Relaxed structures: TaCuAl10

A uniaxial stress strained TaCuAl10 along [0001]. Positive strain is tensile. The atoms and the rest of the lattice relaxed, so that the only stress is the imposed one.

TaCuAl10 (R-3), relaxed in PBEsol (VASP):
{"group": "R-3", "cell": {"a": 4.981, "c": 26.344}, "sites": [["Al", "6c", 0, 0, 0.1694], ["Al", "6c", 0, 0, 0.3329], ["Al", "18f", 0.0024, 0.3439, 0.2489], ["Cu", "3b", 0, 0, 0.5], ["Ta", "3a", 0, 0, 0]]}

TaCuAl10 (R-3), relaxed in rSCAN (GPAW):
{"group": "R-3", "cell": {"a": 4.98, "c": 26.314}, "sites": [["Al", "6c", 0, 0, 0.1695], ["Al", "6c", 0, 0, 0.3331], ["Al", "18f", 0.0024, 0.6591, 0.2489], ["Cu", "3b", 0, 0, 0.5], ["Ta", "3a", 0, 0, 0]]}

TaCuAl10 (R-3), -2% uniaxial strain along [0001], relaxed in PBEsol (VASP):
{"group": "R-3", "cell": {"a": 5.015, "c": 25.814}, "sites": [["Al", "6c", 0, 0, 0.1698], ["Al", "6c", 0, 0, 0.3327], ["Al", "18f", 0.0023, 0.6564, 0.2487], ["Cu", "3b", 0, 0, 0.5], ["Ta", "3a", 0, 0, 0]]}

TaCuAl10 (R-3), -1% uniaxial strain along [0001], relaxed in PBEsol (VASP):
{"group": "R-3", "cell": {"a": 4.998, "c": 26.077}, "sites": [["Al", "6c", 0, 0, 0.1696], ["Al", "6c", 0, 0, 0.3328], ["Al", "18f", 0.0024, 0.6575, 0.2488], ["Cu", "3b", 0, 0, 0.5], ["Ta", "3a", 0, 0, 0]]}

TaCuAl10 (R-3), +1% uniaxial strain along [0001], relaxed in PBEsol (VASP):
{"group": "R-3", "cell": {"a": 4.962, "c": 26.604}, "sites": [["Al", "6c", 0, 0, 0.1692], ["Al", "6c", 0, 0, 0.333], ["Al", "18f", 0.0025, 0.3433, 0.249], ["Cu", "3b", 0, 0, 0.5], ["Ta", "3a", 0, 0, 0]]}

TaCuAl10 (R-3), +2% uniaxial strain along [0001], relaxed in PBEsol (VASP):
{"group": "P-1", "cell": {"a": 4.944, "b": 4.944, "c": 9.4, "alpha": 105.25, "beta": 90.0, "gamma": 120.0}, "sites": [["Al", "2i", 0.0936, 0.8421, 0.2527], ["Al", "2i", 0.169, 0.3379, 0.5069], ["Al", "2i", 0.2516, 0.841, 0.7474], ["Al", "2i", 0.3331, 0.6662, 0.9994], ["Al", "2i", 0.4106, 0.5042, 0.2526], ["Cu", "1f", 0.5, 0, 0.5], ["Ta", "1a", 0, 0, 0]]}

TaCuAl10 (R-3), +2% uniaxial strain along [0001], relaxed in rSCAN (GPAW):
{"group": "R-3", "cell": {"a": 4.944, "c": 26.839}, "sites": [["Al", "6c", 0, 0, 0.1691], ["Al", "6c", 0, 0, 0.3332], ["Al", "18f", 0.0026, 0.342, 0.2491], ["Cu", "3b", 0, 0, 0.5], ["Ta", "3a", 0, 0, 0]]}

TaCuAl10 (R-3), +2% uniaxial strain along [0001], other dimensions held, relaxed in PBEsol (VASP):
{"group": "R-3", "cell": {"a": 4.981, "c": 26.868}, "sites": [["Al", "6c", 0, 0, 0.1692], ["Al", "6c", 0, 0, 0.3331], ["Al", "18f", 0.0022, 0.3433, 0.2491], ["Cu", "3b", 0, 0, 0.5], ["Ta", "3a", 0, 0, 0]]}
